Relaxed structures: La2NiCuGe4

In La2NiCuGe4, one Ge atom in 16 (site 2 of 4) was replaced by Si, Ga or Pb. All runs used one cell of 32 atoms, in which the atoms and the lattice relaxed.

La2NiCuGe4 (C2), relaxed in r2SCAN:
{"group": "C2", "cell": {"a": 4.349, "b": 17.019, "c": 4.256, "beta": 90.06}, "sites": [["Cu", "2b", 0, 0.4311, 0.5], ["Ge", "2a", 0, 0.3561, 0], ["Ge", "2a", 0, 0.654, 0], ["Ge", "2b", 0, 0.5712, 0.5], ["Ge", "2b", 0, 0.8569, 0.5], ["La", "2a", 0, 0.999, 0], ["La", "2b", 0, 0.2147, 0.5], ["Ni", "2a", 0, 0.7933, 0]]}

La2NiCuGe4 (C2), relaxed in PBEsol:
{"group": "C2", "cell": {"a": 4.285, "b": 16.868, "c": 4.232, "beta": 90.05}, "sites": [["Cu", "2b", 0, 0.4314, 0.5], ["Ge", "2a", 0, 0.3561, 0], ["Ge", "2a", 0, 0.6538, 0], ["Ge", "2b", 0, 0.5713, 0.5], ["Ge", "2b", 0, 0.857, 0.5], ["La", "2a", 0, 0.9994, 0], ["La", "2b", 0, 0.215, 0.5], ["Ni", "2a", 0, 0.7926, 0]]}

La2NiCuGe4 (C2), relaxed in HSE06:
{"group": "C2", "cell": {"a": 4.325, "b": 17.13, "c": 4.235, "beta": 90.08}, "sites": [["Cu", "2b", 0, 0.4327, 0.5], ["Ge", "2a", 0, 0.3553, 0], ["Ge", "2a", 0, 0.6545, 0], ["Ge", "2b", 0, 0.5722, 0.5], ["Ge", "2b", 0, 0.8561, 0.5], ["La", "2a", 0, 0.9986, 0], ["La", "2b", 0, 0.2138, 0.5], ["Ni", "2a", 0, 0.7934, 0]]}

Si substituting for Ge (site 2 of 4) in La2NiCuGe4 (C2), 1 in 16, relaxed in r2SCAN:
32
Lattice="0.0042 8.6962 0 -8.4917 -4.3522 0 4.2458 2.1761 8.4994" pbc="T T T"
La -4.245 -0.002 0.007
La -4.243 4.346 0.011
La 0.002 4.351 0.013
La 0.005 8.693 0.013
Cu -6.37 -2.173 1.155
Cu -6.361 2.167 1.174
Cu -2.12 2.169 1.155
Cu -2.124 6.525 1.174
Ge -4.253 -2.166 2.449
Ge -6.354 -0.008 2.437
Ge -2.135 0.003 2.437
Ge -4.237 2.162 2.449
Ge 0.001 2.174 2.445
Ge -6.366 4.35 2.428
Ge -2.119 4.342 2.428
Ge 0.003 6.522 2.447
Ni -0.004 0.002 3.514
Ni -4.243 4.346 3.511
Ni 0.006 4.346 3.514
Ni -4.245 -0.002 3.588
La -2.125 2.172 4.855
La 2.127 2.176 4.855
La -2.124 6.522 4.85
La 2.13 6.523 4.85
Si -4.245 -0.002 5.878
Ge -0.01 -0.002 5.882
Ge -4.243 4.346 5.881
Ge 0.013 4.35 5.882
Ge -2.171 -0.003 7.264
Ge -2.114 4.349 7.29
Ge 2.173 4.351 7.264
Ge 2.12 8.695 7.29

Si substituting for Ge (site 2 of 4) in La2NiCuGe4 (C2), 1 in 16, relaxed in PBEsol:
32
Lattice="0.0034 8.568 0 -8.4433 -4.2873 0 4.2217 2.1437 8.4241" pbc="T T T"
La -4.221 -0.002 0.002
La -4.219 4.282 0.006
La 0.001 4.285 0.004
La 0.004 8.567 0.004
Cu -6.332 -2.141 1.141
Cu -2.109 2.138 1.141
Cu -6.326 2.136 1.159
Cu -2.112 6.429 1.159
Ge -4.227 -2.135 2.428
Ge -6.321 -0.006 2.414
Ge -2.121 0.003 2.414
Ge -4.214 2.132 2.428
Ge 0.001 2.142 2.424
Ge -6.331 4.286 2.406
Ge -2.108 4.279 2.406
Ge 0.003 6.426 2.427
Ni -0.003 0.002 3.495
Ni -4.219 4.282 3.491
Ni 0.004 4.282 3.495
Ni -4.221 -0.002 3.558
La -2.114 2.14 4.809
La 2.116 2.144 4.809
La -2.113 6.427 4.804
La 2.118 6.425 4.804
Si -4.221 -0.002 5.829
Ge -0.01 -0.001 5.836
Ge -4.219 4.282 5.834
Ge 0.011 4.285 5.836
Ge -2.156 -0.003 7.2
Ge -2.104 4.285 7.225
Ge 2.158 4.287 7.2
Ge 2.109 8.567 7.225

Si substituting for Ge (site 2 of 4) in La2NiCuGe4 (C2), 1 in 16, relaxed in HSE06:
32
Lattice="0.0057 8.6458 0 -8.45 -4.3285 0 4.225 2.1643 8.5537" pbc="T T T"
La -4.224 -0.003 0.014
La -4.221 4.32 0.018
La 0.002 4.324 0.019
La 0.006 8.644 0.019
Cu -6.338 -2.162 1.134
Cu -2.109 2.156 1.134
Cu -6.329 2.153 1.156
Cu -2.112 6.487 1.156
Ge -4.232 -2.154 2.48
Ge -6.322 -0.009 2.466
Ge -2.125 0.004 2.466
Ge -4.215 2.148 2.48
Ge 0.001 2.161 2.476
Ge -6.334 4.324 2.458
Ge -2.107 4.316 2.458
Ge 0.004 6.484 2.477
Ni -0.005 0.002 3.534
Ni -4.221 4.32 3.531
Ni 0.007 4.321 3.534
Ni -4.224 -0.003 3.608
La -2.116 2.158 4.903
La 2.119 2.164 4.903
La -2.113 6.485 4.897
La 2.121 6.484 4.897
Si -4.224 -0.003 5.907
Ge -0.009 0 5.913
Ge -4.221 4.32 5.912
Ge 0.012 4.323 5.913
Ge -2.158 -0.004 7.295
Ge -2.103 4.324 7.321
Ge 2.161 4.327 7.295
Ge 2.112 8.644 7.321

Ga substituting for Ge (site 2 of 4) in La2NiCuGe4 (C2), 1 in 16, relaxed in r2SCAN:
32
Lattice="0.0045 8.6866 0 -8.515 -4.3478 0 4.2575 2.1739 8.5291" pbc="T T T"
La -4.256 -0.002 0.017
La -4.254 4.341 0.017
La 0.002 4.355 0.031
La 0.005 8.675 0.031
Cu -6.382 -2.176 1.168
Cu -6.378 2.169 1.176
Cu -2.13 2.171 1.168
Cu -2.131 6.513 1.176
Ge -6.385 -0.005 2.445
Ge -2.128 0.001 2.445
Ge 0.001 2.172 2.446
Ge -6.382 4.342 2.444
Ge -2.126 4.34 2.444
Ge 0.003 6.515 2.449
Ge -4.259 -2.171 2.454
Ge -4.253 2.167 2.454
Ni -4.256 -0.002 3.511
Ni 0 0 3.534
Ni -4.254 4.341 3.524
Ni 0.003 4.343 3.534
La -2.117 2.181 4.862
La 2.119 2.162 4.862
La -2.115 6.503 4.861
La 2.122 6.527 4.861
Ga -4.256 -0.002 5.886
Ge -0.02 0 5.914
Ge -4.254 4.341 5.902
Ge 0.022 4.343 5.914
Ge -2.158 0 7.306
Ge -2.119 4.342 7.317
Ge 2.16 4.344 7.306
Ge 2.126 8.688 7.317

Ga substituting for Ge (site 2 of 4) in La2NiCuGe4 (C2), 1 in 16, relaxed in PBEsol:
32
Lattice="0.0042 8.5569 0 -8.4738 -4.2826 0 4.2369 2.1413 8.4497" pbc="T T T"
La -4.236 -0.002 0.014
La -4.234 4.276 0.014
La 0.002 4.289 0.029
La 0.005 8.546 0.029
Cu -6.351 -2.143 1.153
Cu -6.347 2.137 1.159
Cu -2.12 2.139 1.153
Cu -2.12 6.415 1.159
Ge -4.239 -2.14 2.43
Ge -6.354 -0.004 2.423
Ge -2.118 0 2.423
Ge -4.233 2.135 2.43
Ge 0.001 2.139 2.424
Ge -6.351 4.277 2.423
Ge -2.116 4.276 2.423
Ge 0.003 6.418 2.425
Ni -4.236 -0.002 3.486
Ni 0 0 3.512
Ni -4.234 4.276 3.503
Ni 0.002 4.279 3.512
La -2.107 2.148 4.811
La 2.109 2.13 4.811
La -2.105 6.407 4.81
La 2.112 6.429 4.81
Ga -4.236 -0.002 5.835
Ge -0.018 0 5.863
Ge -4.234 4.276 5.852
Ge 0.02 4.279 5.863
Ge -2.146 0 7.237
Ge -2.109 4.277 7.245
Ge 2.148 4.279 7.237
Ge 2.116 8.558 7.245

Ga substituting for Ge (site 2 of 4) in La2NiCuGe4 (C2), 1 in 16, relaxed in HSE06:
32
Lattice="0.0047 8.6353 0 -8.4838 -4.3223 0 4.2419 2.1612 8.5821" pbc="T T T"
La -4.241 -0.002 0.029
La -4.238 4.315 0.025
La 0.002 4.329 0.039
La 0.005 8.624 0.039
Cu -6.359 -2.163 1.149
Cu -2.123 2.159 1.149
Cu -6.353 2.157 1.156
Cu -2.123 6.474 1.156
Ge -4.243 -2.159 2.482
Ge -6.364 -0.005 2.477
Ge -2.117 0.001 2.477
Ge -4.238 2.154 2.482
Ge 0.001 2.159 2.475
Ge -6.358 4.316 2.475
Ge -2.119 4.315 2.475
Ge 0.004 6.476 2.476
Ni -4.241 -0.002 3.522
Ni -4.238 4.315 3.542
Ni 0.001 0 3.553
Ni 0.001 4.318 3.553
La 2.108 2.147 4.909
La -2.106 2.171 4.909
La -2.104 6.462 4.909
La 2.112 6.491 4.909
Ga -4.241 -0.002 5.911
Ge -0.019 0 5.947
Ge -4.238 4.315 5.934
Ge 0.021 4.317 5.947
Ge -2.145 0 7.334
Ge -2.112 4.317 7.345
Ge 2.147 4.317 7.334
Ge 2.119 8.636 7.345

Pb substituting for Ge (site 2 of 4) in La2NiCuGe4 (C2), 1 in 16, relaxed in r2SCAN:
32
Lattice="0.0035 8.7348 0 -8.6065 -4.3709 0 4.3033 2.1854 8.5508" pbc="T T T"
La -4.302 -0.002 0.039
La -4.301 4.366 0.032
La 0.003 4.384 0.053
La 0.003 8.719 0.053
Cu -6.446 -2.195 1.227
Cu -6.455 2.19 1.172
Cu -2.158 2.191 1.227
Cu -2.146 6.542 1.172
Ge -6.482 0.009 2.441
Ge -2.123 -0.012 2.441
Ge 0.001 2.184 2.447
Ge 0.003 6.551 2.447
Ge -4.32 2.21 2.456
Ge -6.444 4.354 2.45
Ge -2.157 4.378 2.45
Ge -4.281 6.521 2.456
Ni -4.302 -0.002 3.36
Ni -4.301 4.366 3.541
Ni -0.006 4.372 3.528
Ni 0.011 8.731 3.528
La -2.107 2.217 4.845
La 2.109 2.151 4.845
La -2.104 6.516 4.857
La 2.109 6.586 4.857
Pb -4.302 -0.002 5.914
Ge -4.301 4.366 5.913
Ge -0.011 4.366 5.915
Ge 0.016 8.736 5.915
Ge -2.162 4.362 7.329
Ge 2.167 8.741 7.329
Ge -2.021 0.006 7.407
Ge 2.022 4.362 7.407

Pb substituting for Ge (site 2 of 4) in La2NiCuGe4 (C2), 1 in 16, relaxed in PBEsol:
32
Lattice="0.0026 8.6052 0 -8.5599 -4.3052 0 4.28 2.1526 8.4732" pbc="T T T"
La -4.279 -0.001 0.034
La -4.278 4.301 0.024
La 0.002 4.319 0.049
La 0.002 8.589 0.049
Cu -6.415 -2.161 1.211
Cu -6.419 2.157 1.157
Cu -2.144 2.158 1.211
Cu -2.137 6.446 1.157
Ge -6.444 0.009 2.419
Ge -2.114 -0.012 2.419
Ge -4.294 2.177 2.433
Ge 0.001 2.151 2.426
Ge -6.411 4.29 2.428
Ge -2.145 4.312 2.428
Ge -4.262 6.426 2.433
Ge 0.002 6.454 2.424
Ni -4.279 -0.001 3.347
Ni -4.278 4.301 3.519
Ni -0.005 4.306 3.506
Ni 0.009 8.602 3.506
La 2.097 2.121 4.797
La -2.096 2.182 4.797
La -2.092 6.422 4.808
La 2.096 6.486 4.808
Pb -4.279 -0.001 5.87
Ge -4.278 4.301 5.864
Ge -0.012 4.301 5.863
Ge 0.016 8.607 5.863
Ge -2.011 0.006 7.339
Ge -2.148 4.297 7.261
Ge 2.013 4.297 7.339
Ge 2.152 8.611 7.261

Pb substituting for Ge (site 2 of 4) in La2NiCuGe4 (C2), 1 in 16, relaxed in HSE06:
32
Lattice="0.0051 8.6893 0 -8.5677 -4.3497 0 4.2838 2.1748 8.5994" pbc="T T T"
La -4.283 -0.003 0.048
La -4.28 4.342 0.04
La 0.003 4.359 0.06
La 0.004 8.674 0.06
Cu -6.417 -2.184 1.21
Cu -6.423 2.176 1.151
Cu -2.148 2.179 1.21
Cu -2.137 6.508 1.151
Ge -6.453 0.01 2.47
Ge -2.112 -0.015 2.47
Ge -4.301 2.198 2.486
Ge 0.001 2.172 2.476
Ge -6.412 4.327 2.478
Ge -2.148 4.357 2.478
Ge -4.259 6.486 2.486
Ge 0.004 6.517 2.474
Ni -4.283 -0.003 3.383
Ni -0.007 4.349 3.543
Ni 0.015 8.685 3.543
Ni -4.28 4.342 3.558
La 2.099 2.141 4.888
La -2.097 2.204 4.888
La -2.092 6.483 4.903
La 2.1 6.551 4.903
Pb -4.283 -0.003 5.943
Ge -4.28 4.342 5.94
Ge -0.01 4.341 5.942
Ge 0.017 8.693 5.942
Ge -2.014 0.005 7.431
Ge -2.151 4.338 7.352
Ge 2.016 4.339 7.431
Ge 2.158 8.696 7.352
